Crystal record: ZrMoSi4C6 (Pmm2)

The starting structure is that of SiC (F-43m), with 1/6 of the Si replaced by Mo and 1/6 of the Si replaced by Zr in one ordered arrangement.

Our DFT code relaxed the cell in r2SCAN, with our DFT code's soft PAW datasets, plane waves to 500 eV, Gaussian smearing of 0.1 eV. A copy was also relaxed with the hybrid HSE06 (our DFT code) and PBEsol (our DFT code).

Computing times, on virtual CPUs of a shared AMD EPYC server
Method | k-points | One run
r2SCAN (our DFT code) | 10×10×2 | 79 s on 1 CPU
PBEsol (our DFT code) | 10×10×2 | 40 s on 1 CPU
SCAN (VASP) | 10×10×2 | not given
MS1 (VASP) | 10×10×2 | not given
HSE06 (our DFT code) | 10×10×2 | 71 s on 4 CPUs
HSE12s (our DFT code) | 10×10×2 | 73 s on 4 CPUs
PBEsol+DMFT (w2dynamics) | 12×12×2 | not given
One run is the wall time to compute the 12-atom cell from scratch, at fixed geometry with those k-points, plus any analysis of its bands, orbitals and charges, which differs between methods. DMFT's k-points and times are for primitive cells, which can have fewer atoms, and one run covers its bands and all the iterations of its loop.

The formation energy's elemental references include diamond-cubic C. HSE06 tends to make a metal's bands too wide and its moments too large, so a GGA is often nearer to measurement. The density of states is a broadened average over interpolated bands, and can be 20% or more from the value at the Fermi level itself.

Orthorhombic, Pmm2 (No. 25), with a = 3.159 Å, b = 3.183 Å, c = 13.945 Å
C 1a (0, 0, 0.9837), 1d (1/2, 1/2, 0.8309), 1a (0, 0, 0.6779), 1d (1/2, 1/2, 0.5250), 1a (0, 0, 0.3498), 1d (1/2, 1/2, 0.1364)
Si 1b (0, 1/2, 0.7548), 1c (1/2, 0, 0.6002), 1b (0, 1/2, 0.0619), 1c (1/2, 0, 0.9078)
Zr 1c (1/2, 0, 0.2407)
Mo 1b (0, 1/2, 0.4309)

Property | r2SCAN | HSE06 | PBEsol
Formation energy (eV/atom) | −0.097 | −0.017 | −0.009
Volume per atom (Å³) | 11.68 | 11.58 | 11.59
Bulk modulus (GPa) | n/a | n/a | 208
Density of states within 0.4 eV of E_F (states/eV per atom) | 0.18 | 0.13 | 0.19
Shear modulus (GPa) | n/a | n/a | 40
Debye temperature from elasticity (K) | n/a | n/a | 447

It has no band gap in r2SCAN. It has none in HSE06 or HSE12s either. Dynamical mean-field theory (PBEsol+DMFT in w2dynamics; U = 3.2 eV and J = 0.53 eV on Mo d) describes the paramagnet at 600 K. Such results depend on U and J. The paramagnet is a Fermi liquid. It has a mass enhancement of 1.1 and no large unscreened d moment.

At 0 K, r2SCAN finds no imaginary vibration at the zone centre, though the machine-learned potential MACE-MPA-0 finds it unstable against strain.